Relaxed structures: CdHgSSe

Biaxial strain was applied to CdHgSSe in the (0001) plane. Positive strain is tensile. Indices refer to the conventional cell of the ordered crystal (R3m). The atoms and the rest of the lattice relaxed, so that the only stress is the imposed one.

CdHgSSe (R3m), relaxed in SCAN (VASP):
{"group": "R3m", "cell": {"a": 4.251, "c": 20.815}, "sites": [["Cd", "3a", 0, 0, 0.4968], ["Hg", "3a", 0, 0, 0.0031], ["S", "3a", 0, 0, 0.3749], ["Se", "3a", 0, 0, 0.8752]]}

CdHgSSe (R3m), relaxed in revPBE (SIESTA):
{"group": "R3m", "cell": {"a": 4.323, "c": 21.08}, "sites": [["Cd", "3a", 0, 0, 0.504], ["Hg", "3a", 0, 0, 0.9954], ["S", "3a", 0, 0, 0.626], ["Se", "3a", 0, 0, 0.1246]]}

CdHgSSe (R3m), -1% biaxial strain in the (0001) plane, relaxed in PBEsol (VASP):
{"group": "R3m", "cell": {"a": 4.195, "c": 20.91}, "sites": [["Cd", "3a", 0, 0, 0.4961], ["Hg", "3a", 0, 0, 0.0026], ["S", "3a", 0, 0, 0.3755], ["Se", "3a", 0, 0, 0.8758]]}

CdHgSSe (R3m), -1% biaxial strain in the (0001) plane, relaxed in SCAN (VASP):
{"group": "R3m", "cell": {"a": 4.209, "c": 20.989}, "sites": [["Cd", "3a", 0, 0, 0.4963], ["Hg", "3a", 0, 0, 0.0022], ["S", "3a", 0, 0, 0.3755], ["Se", "3a", 0, 0, 0.8759]]}

CdHgSSe (R3m), -1% biaxial strain in the (0001) plane, relaxed in revPBE (SIESTA):
{"group": "R3m", "cell": {"a": 4.28, "c": 21.271}, "sites": [["Cd", "3a", 0, 0, 0.4954], ["Hg", "3a", 0, 0, 0.0038], ["S", "3a", 0, 0, 0.3747], ["Se", "3a", 0, 0, 0.8761]]}

CdHgSSe (R3m), -2% biaxial strain in the (0001) plane, relaxed in PBEsol (VASP):
{"group": "R3m", "cell": {"a": 4.152, "c": 21.101}, "sites": [["Cd", "3a", 0, 0, 0.5046], ["Hg", "3a", 0, 0, 0.9982], ["S", "3a", 0, 0, 0.6238], ["Se", "3a", 0, 0, 0.1234]]}

CdHgSSe (R3m), -2% biaxial strain in the (0001) plane, relaxed in SCAN (VASP):
{"group": "R3m", "cell": {"a": 4.167, "c": 21.181}, "sites": [["Cd", "3a", 0, 0, 0.4957], ["Hg", "3a", 0, 0, 0.0014], ["S", "3a", 0, 0, 0.3762], ["Se", "3a", 0, 0, 0.8767]]}

CdHgSSe (R3m), -2% biaxial strain in the (0001) plane, relaxed in revPBE (SIESTA):
{"group": "R3m", "cell": {"a": 4.237, "c": 21.465}, "sites": [["Cd", "3a", 0, 0, 0.5052], ["Hg", "3a", 0, 0, 0.9971], ["S", "3a", 0, 0, 0.6246], ["Se", "3a", 0, 0, 0.1231]]}

CdHgSSe (R3m), -3% biaxial strain in the (0001) plane, relaxed in SCAN (VASP):
{"group": "R3m", "cell": {"a": 4.124, "c": 21.412}, "sites": [["Cd", "3a", 0, 0, 0.4949], ["Hg", "3a", 0, 0, 0.0004], ["S", "3a", 0, 0, 0.3771], ["Se", "3a", 0, 0, 0.8776]]}

CdHgSSe (R3m), -3% biaxial strain in the (0001) plane, relaxed in revPBE (SIESTA):
{"group": "R3m", "cell": {"a": 4.193, "c": 21.656}, "sites": [["Cd", "3a", 0, 0, 0.5058], ["Hg", "3a", 0, 0, 0.998], ["S", "3a", 0, 0, 0.6239], ["Se", "3a", 0, 0, 0.1223]]}

CdHgSSe (R3m), -3% biaxial strain in the (0001) plane, other dimensions held, relaxed in PBEsol (VASP):
{"group": "R3m", "cell": {"a": 4.11, "c": 20.72}, "sites": [["Cd", "3a", 0, 0, 0.5045], ["Hg", "3a", 0, 0, 0.9978], ["S", "3a", 0, 0, 0.6241], ["Se", "3a", 0, 0, 0.1235]]}

CdHgSSe (R3m), -3% biaxial strain in the (0001) plane, other dimensions held, relaxed in SCAN (VASP):
{"group": "R3m", "cell": {"a": 4.124, "c": 20.807}, "sites": [["Cd", "3a", 0, 0, 0.4952], ["Hg", "3a", 0, 0, 0.0021], ["S", "3a", 0, 0, 0.3758], ["Se", "3a", 0, 0, 0.8769]]}

CdHgSSe (R3m), -3% biaxial strain in the (0001) plane, other dimensions held, relaxed in revPBE (SIESTA):
{"group": "R3m", "cell": {"a": 4.193, "c": 21.08}, "sites": [["Cd", "3a", 0, 0, 0.5051], ["Hg", "3a", 0, 0, 0.9967], ["S", "3a", 0, 0, 0.6249], ["Se", "3a", 0, 0, 0.1232]]}
